Orthorhombic CaLaY2C8 from first principles

CaLaY2C8 was derived from YC2 (I4/mmm) by making a 2 + 2 superlattice of Y and La (001) planes, then replacing 50% of the La by Ca in an ordered pattern.

The geometry is from r2SCAN (VASP, 520 eV cutoff) under symmetry constraints. Values from PBEsol (VASP) and the machine-learned potential PET-OMAD-S follow a separate relaxation.

Computing times, on virtual CPUs of a shared Intel Xeon server
Method | k-points | One run
r2SCAN (VASP) | 6×6×6 | 8.4 min on 16 CPUs
PBEsol (VASP) | 6×6×6 | 3.4 min on 12 CPUs
v2-sregTM (VASP) | 6×6×6 | 5.1 min on 16 CPUs
PET-OMAD-S | n/a | under 1 s on 1 CPU
One run is the wall time to compute the 24-atom cell from scratch, at fixed geometry with those k-points, plus any analysis of its bands, orbitals and charges, which differs between methods.

The formation energy's elemental references include diamond-cubic C. The density of states is a broadened average over interpolated bands, and can be 20% or more from the value at the Fermi level itself.

{"space_group": "Imma (No. 74)", "abc_angstrom": [5.356, 5.359, 25.338], "angles": [90, 90, 90], "sites": [["C", "4e", 0, 0.75, 0.0389], ["C", "4e", 0, 0.25, 0.4582], ["C", "4e", 0, 0.25, 0.7177], ["C", "4e", 0, 0.25, 0.214], ["C", "4e", 0, 0.25, 0.1631], ["C", "4e", 0, 0.25, 0.6666], ["C", "4e", 0, 0.25, 0.4077], ["C", "4e", 0, 0.75, 0.0892], ["Ca", "4e", 0, 0.25, 0.0625], ["La", "4e", 0, 0.25, 0.5638], ["Y", "4e", 0, 0.75, 0.1868], ["Y", "4e", 0, 0.25, 0.3106]]}

Method | Formation energy (eV/atom) | Volume per atom (Å³) | Bulk modulus (GPa) | Density of states within 0.4 eV of E_F (states/eV per atom)
r2SCAN | −0.362 | 15.15 | n/a | 0.22
PBEsol | −0.116 | 14.62 | n/a | 0.23
PET-OMAD-S | −0.053 | 14.66 | 100 | n/a

It has no band gap in r2SCAN, and the states at the Fermi level are mainly Y d and C p.

At 0 K, PET-OMAD-S finds no imaginary vibration at the zone centre.